Relaxed structures: Li2NbBiO6

In Li2NbBiO6, every Bi atom was replaced by As, Sb or Ta. Each began in the structure of Li2NbBiO6, and the atoms and the lattice relaxed within its symmetry.

Li2NbSbO6 (R3), relaxed in PBE (VASP):
{"group": "R3", "cell": {"a": 5.277, "c": 14.511}, "sites": [["Li", "3a", 0, 0, 0.355], ["Li", "3a", 0, 0, 0.6305], ["Nb", "3a", 0, 0, 0.149], ["O", "9b", 0.0174, 0.3782, 0.4261], ["O", "9b", 0.0489, 0.6944, 0.9125], ["Sb", "3a", 0, 0, 0.8497]]}

Li2NbSbO6 (R3), held on the lattice of Li2NbBiO6, relaxed in PBE (VASP):
{"group": "R3", "cell": {"a": 5.404, "c": 14.592}, "sites": [["Li", "3a", 0, 0, 0.3554], ["Li", "3a", 0, 0, 0.6268], ["Nb", "3a", 0, 0, 0.1501], ["O", "9b", 0.0147, 0.3841, 0.4277], ["O", "9b", 0.0531, 0.7007, 0.9118], ["Sb", "3a", 0, 0, 0.8492]]}
